Computed properties of Sc2Zn5Hg (Amm2)

Sc2Zn5Hg was modelled from Sc2Zn5In (Amm2) by replacing In by Hg.

The geometry is from r2SCAN (VASP, 450 eV cutoff) under symmetry constraints. Values from PBEsol (VASP) and the machine-learned potential MACE-MPA-0 follow a separate relaxation.

Computing times, on virtual CPUs of a shared Intel Xeon server
Method | k-points | One run
r2SCAN (VASP) | 9×8×8 | 3.7 min on 8 CPUs
PBEsol (VASP) | 9×8×8 | 3.2 min on 2 CPUs
MACE-MPA-0 | n/a | under 1 s on 1 CPU
One run is the wall time to compute the 8-atom cell from scratch, at fixed geometry with those k-points, plus any analysis of its bands, orbitals and charges, which differs between methods.

The density of states is a broadened average over interpolated bands, and can be 20% or more from the value at the Fermi level itself.

The crystal is orthorhombic (Amm2). Its primitive cell in extended XYZ format, in Å:
8
Lattice="4.3789 0 0 0 2.9216 5.3532 0 -2.9216 5.3532" pbc="T T T"
Sc 0 0 0.238
Sc 2.189 0 6.991
Zn 0 0 5.136
Zn 0 -1.326 8.273
Zn 0 1.326 8.273
Zn 2.189 -1.495 4.446
Zn 2.189 1.495 4.446
Hg 2.189 0 2.065

Method | Formation energy (eV/atom) | Volume per atom (Å³) | Density of states at E_F (states/eV per atom)
r2SCAN | −0.307 | 17.12 | 0.45
PBEsol | −0.313 | 16.68 | 0.49
MACE-MPA-0 | −0.286 | 17.48 | n/a

It has no band gap in r2SCAN, and the states at the Fermi level are mainly Sc d and Zn p.

At 0 K, MACE-MPA-0 finds almost no stiffness against one strain.